Relaxed structures: Ga2NAs

Biaxial strain was applied to Ga2NAs in the (11-20) plane. Positive strain is tensile. Indices refer to the conventional cell of the ordered crystal (P3m1). The atoms and the rest of the lattice relaxed, so that the only stress is the imposed one.

Ga2NAs (P3m1), relaxed in LDA (GPAW):
{"group": "P3m1", "cell": {"a": 3.57, "c": 11.898}, "sites": [["As", "1a", 0, 0, 0.9125], ["As", "1c", "2/3", "1/3", 0.2042], ["Ga", "1a", 0, 0, 0.2957], ["Ga", "1a", 0, 0, 0.7058], ["Ga", "1c", "2/3", "1/3", 0.0025], ["Ga", "1c", "2/3", "1/3", 0.502], ["N", "1a", 0, 0, 0.4608], ["N", "1c", "2/3", "1/3", 0.6665]]}

Ga2NAs (P3m1), relaxed in N12 (VASP):
{"group": "P3m1", "cell": {"a": 3.579, "c": 11.888}, "sites": [["As", "1a", 0, 0, 0.9146], ["As", "1c", "2/3", "1/3", 0.2049], ["Ga", "1a", 0, 0, 0.2952], ["Ga", "1a", 0, 0, 0.7072], ["Ga", "1c", "2/3", "1/3", 0.0034], ["Ga", "1c", "2/3", "1/3", 0.5017], ["N", "1a", 0, 0, 0.4583], ["N", "1c", "2/3", "1/3", 0.6648]]}

Ga2NAs (P3m1), relaxed in HSE06 (our DFT code):
{"group": "P3m1", "cell": {"a": 3.604, "c": 11.865}, "sites": [["As", "1a", 0, 0, 0.9143], ["As", "1c", "2/3", "1/3", 0.2054], ["Ga", "1a", 0, 0, 0.2948], ["Ga", "1a", 0, 0, 0.7075], ["Ga", "1c", "2/3", "1/3", 0.0017], ["Ga", "1c", "2/3", "1/3", 0.5018], ["N", "1a", 0, 0, 0.4598], ["N", "1c", "2/3", "1/3", 0.6647]]}

Ga2NAs (P3m1), +0.5% biaxial strain in the (11-20) plane, relaxed in r2SCAN (our DFT code):
{"group": "Cm", "cell": {"a": 6.262, "b": 3.577, "c": 11.946, "beta": 90.0}, "sites": [["As", "2a", 0.0014, 0, 0.0855], ["As", "2a", 0.3321, 0, 0.7952], ["Ga", "2a", 0.0012, 0, 0.7049], ["Ga", "2a", 0.3325, 0, 0.9976], ["Ga", "2a", 0.334, 0, 0.4978], ["Ga", "2a", 0.499, 0.5, 0.2926], ["N", "2a", 0.0002, 0, 0.5413], ["N", "2a", 0.333, 0, 0.3351]]}

Ga2NAs (P3m1), +0.5% biaxial strain in the (11-20) plane, relaxed in PBEsol (our DFT code):
{"group": "Cm", "cell": {"a": 6.241, "b": 3.566, "c": 11.974, "beta": 90.0}, "sites": [["As", "2a", 0.0015, 0, 0.0865], ["As", "2a", 0.3324, 0, 0.7954], ["Ga", "2a", 0.0012, 0, 0.7038], ["Ga", "2a", 0.3327, 0, 0.997], ["Ga", "2a", 0.3337, 0, 0.4978], ["Ga", "2a", 0.4991, 0.5, 0.2937], ["N", "2a", 0.0001, 0, 0.5408], ["N", "2a", 0.3327, 0, 0.3349]]}

Ga2NAs (P3m1), +0.5% biaxial strain in the (11-20) plane, relaxed in LDA (GPAW):
{"group": "Cm", "cell": {"a": 6.214, "b": 3.55, "c": 11.958, "beta": 90.0}, "sites": [["As", "2a", 0.0016, 0, 0.0874], ["As", "2a", 0.3324, 0, 0.7959], ["Ga", "2a", 0.0013, 0, 0.7042], ["Ga", "2a", 0.3327, 0, 0.9973], ["Ga", "2a", 0.3334, 0, 0.4979], ["Ga", "2a", 0.4992, 0.5, 0.2939], ["N", "2a", 0.0003, 0, 0.5396], ["N", "2a", 0.3325, 0, 0.3339]]}

Ga2NAs (P3m1), +0.5% biaxial strain in the (11-20) plane, relaxed in HSE06 (our DFT code):
{"group": "Cm", "cell": {"a": 6.273, "b": 3.583, "c": 11.923, "beta": 90.0}, "sites": [["As", "2a", 0.0009, 0, 0.0857], ["As", "2a", 0.3324, 0, 0.7947], ["Ga", "2a", 0.0019, 0, 0.7051], ["Ga", "2a", 0.3317, 0, 0.9981], ["Ga", "2a", 0.3343, 0, 0.498], ["Ga", "2a", 0.4988, 0.5, 0.2922], ["N", "2a", 0.0003, 0, 0.5407], ["N", "2a", 0.3331, 0, 0.3355]]}

Ga2NAs (P3m1), +1% biaxial strain in the (11-20) plane, relaxed in r2SCAN (our DFT code):
{"group": "Cm", "cell": {"a": 6.293, "b": 3.566, "c": 12.006, "beta": 90.0}, "sites": [["As", "2a", 0.0026, 0, 0.0854], ["As", "2a", 0.3312, 0, 0.7951], ["Ga", "2a", 0.0014, 0, 0.7049], ["Ga", "2a", 0.3326, 0, 0.9974], ["Ga", "2a", 0.3346, 0, 0.4977], ["Ga", "2a", 0.4981, 0.5, 0.2923], ["N", "2a", 0, 0, 0.5417], ["N", "2a", 0.3328, 0, 0.3354]]}

Ga2NAs (P3m1), +1% biaxial strain in the (11-20) plane, relaxed in PBEsol (our DFT code):
{"group": "Cm", "cell": {"a": 6.272, "b": 3.551, "c": 12.033, "beta": 90.0}, "sites": [["As", "2a", 0.0031, 0, 0.0865], ["As", "2a", 0.3312, 0, 0.7953], ["Ga", "2a", 0.0017, 0, 0.7037], ["Ga", "2a", 0.3326, 0, 0.9969], ["Ga", "2a", 0.3341, 0, 0.4977], ["Ga", "2a", 0.4982, 0.5, 0.2935], ["N", "2a", 0.0001, 0, 0.5412], ["N", "2a", 0.3324, 0, 0.3352]]}

Ga2NAs (P3m1), +1% biaxial strain in the (11-20) plane, relaxed in LDA (GPAW):
{"group": "Cm", "cell": {"a": 6.245, "b": 3.533, "c": 12.018, "beta": 90.0}, "sites": [["As", "2a", 0.0034, 0, 0.0874], ["As", "2a", 0.3311, 0, 0.7958], ["Ga", "2a", 0.0019, 0, 0.704], ["Ga", "2a", 0.3326, 0, 0.9972], ["Ga", "2a", 0.3336, 0, 0.4977], ["Ga", "2a", 0.4986, 0.5, 0.2936], ["N", "2a", 0.0005, 0, 0.54], ["N", "2a", 0.3318, 0, 0.3342]]}

Ga2NAs (P3m1), +1% biaxial strain in the (11-20) plane, relaxed in HSE06 (our DFT code):
{"group": "Cm", "cell": {"a": 6.305, "b": 3.571, "c": 11.982, "beta": 90.0}, "sites": [["As", "2a", 0.0021, 0, 0.0856], ["As", "2a", 0.3314, 0, 0.7947], ["Ga", "2a", 0.0022, 0, 0.7051], ["Ga", "2a", 0.3317, 0, 0.9979], ["Ga", "2a", 0.335, 0, 0.4978], ["Ga", "2a", 0.4977, 0.5, 0.292], ["N", "2a", 0.0002, 0, 0.5411], ["N", "2a", 0.333, 0, 0.3357]]}

Ga2NAs (P3m1), +1.5% biaxial strain in the (11-20) plane, relaxed in r2SCAN (our DFT code):
{"group": "Cm", "cell": {"a": 6.325, "b": 3.552, "c": 12.065, "beta": 90.0}, "sites": [["As", "2a", 0.0039, 0, 0.0854], ["As", "2a", 0.3299, 0, 0.795], ["Ga", "2a", 0.0016, 0, 0.7046], ["Ga", "2a", 0.3323, 0, 0.9973], ["Ga", "2a", 0.3355, 0, 0.4975], ["Ga", "2a", 0.4973, 0.5, 0.2925], ["N", "2a", 0.3329, 0, 0.3356], ["N", "2a", 0.4999, 0.5, 0.5421]]}

Ga2NAs (P3m1), +1.5% biaxial strain in the (11-20) plane, relaxed in PBEsol (our DFT code):
{"group": "Cm", "cell": {"a": 6.303, "b": 3.537, "c": 12.093, "beta": 90.0}, "sites": [["As", "2a", 0.0046, 0, 0.0865], ["As", "2a", 0.33, 0, 0.7952], ["Ga", "2a", 0.0021, 0, 0.7036], ["Ga", "2a", 0.3324, 0, 0.9968], ["Ga", "2a", 0.3347, 0, 0.4976], ["Ga", "2a", 0.4974, 0.5, 0.2934], ["N", "2a", 0.3322, 0, 0.3355], ["N", "2a", 0.5, 0.5, 0.5415]]}

Ga2NAs (P3m1), +1.5% biaxial strain in the (11-20) plane, relaxed in LDA (GPAW):
{"group": "Cm", "cell": {"a": 6.276, "b": 3.521, "c": 12.077, "beta": 90.0}, "sites": [["As", "2a", 0.0047, 0, 0.0873], ["As", "2a", 0.3301, 0, 0.7957], ["Ga", "2a", 0.0022, 0, 0.7039], ["Ga", "2a", 0.3326, 0, 0.9971], ["Ga", "2a", 0.3338, 0, 0.4976], ["Ga", "2a", 0.498, 0.5, 0.2934], ["N", "2a", 0.0006, 0, 0.5404], ["N", "2a", 0.3314, 0, 0.3345]]}

Ga2NAs (P3m1), +1.5% biaxial strain in the (11-20) plane, relaxed in N12 (VASP):
{"group": "Cm", "cell": {"a": 6.292, "b": 3.53, "c": 12.067, "beta": 90.0}, "sites": [["As", "2a", 0.0049, 0, 0.0855], ["As", "2a", 0.3299, 0, 0.795], ["Ga", "2a", 0.002, 0, 0.7044], ["Ga", "2a", 0.3328, 0, 0.9962], ["Ga", "2a", 0.3351, 0, 0.4978], ["Ga", "2a", 0.4965, 0.5, 0.2924], ["N", "2a", 0.3327, 0, 0.336], ["N", "2a", 0.4994, 0.5, 0.5427]]}

Ga2NAs (P3m1), +1.5% biaxial strain in the (11-20) plane, relaxed in HSE06 (our DFT code):
{"group": "Cm", "cell": {"a": 6.336, "b": 3.559, "c": 12.042, "beta": 90.0}, "sites": [["As", "2a", 0.003, 0, 0.0856], ["As", "2a", 0.3307, 0, 0.7947], ["Ga", "2a", 0.0028, 0, 0.705], ["Ga", "2a", 0.3313, 0, 0.9977], ["Ga", "2a", 0.3359, 0, 0.4977], ["Ga", "2a", 0.4965, 0.5, 0.2918], ["N", "2a", 0.3331, 0, 0.336], ["N", "2a", 0.5, 0.5, 0.5415]]}

Ga2NAs (P3m1), +1.5% biaxial strain in the (11-20) plane, other dimensions held, relaxed in r2SCAN (our DFT code):
{"group": "Cm", "cell": {"a": 6.325, "b": 3.598, "c": 12.065, "beta": 90.0}, "sites": [["As", "2a", 0.0017, 0, 0.0848], ["As", "2a", 0.3315, 0, 0.7948], ["Ga", "2a", 0.0012, 0, 0.7049], ["Ga", "2a", 0.3323, 0, 0.9977], ["Ga", "2a", 0.3348, 0, 0.4976], ["Ga", "2a", 0.4985, 0.5, 0.2924], ["N", "2a", 0, 0, 0.5421], ["N", "2a", "1/3", 0, 0.3357]]}

Ga2NAs (P3m1), +1.5% biaxial strain in the (11-20) plane, other dimensions held, relaxed in PBEsol (our DFT code):
{"group": "Cm", "cell": {"a": 6.303, "b": 3.585, "c": 12.093, "beta": 90.0}, "sites": [["As", "2a", 0.002, 0, 0.0858], ["As", "2a", 0.3317, 0, 0.795], ["Ga", "2a", 0.0013, 0, 0.7039], ["Ga", "2a", 0.3326, 0, 0.997], ["Ga", "2a", 0.3343, 0, 0.4977], ["Ga", "2a", 0.4986, 0.5, 0.2935], ["N", "2a", 0, 0, 0.5416], ["N", "2a", 0.3329, 0, 0.3356]]}

Ga2NAs (P3m1), +1.5% biaxial strain in the (11-20) plane, other dimensions held, relaxed in LDA (GPAW):
{"group": "Cm", "cell": {"a": 6.276, "b": 3.57, "c": 12.077, "beta": 90.0}, "sites": [["As", "2a", 0.0021, 0, 0.0867], ["As", "2a", 0.3318, 0, 0.7954], ["Ga", "2a", 0.0013, 0, 0.7043], ["Ga", "2a", 0.3326, 0, 0.9973], ["Ga", "2a", 0.3338, 0, 0.4977], ["Ga", "2a", 0.4989, 0.5, 0.2937], ["N", "2a", 0.0003, 0, 0.5404], ["N", "2a", 0.3324, 0, 0.3345]]}
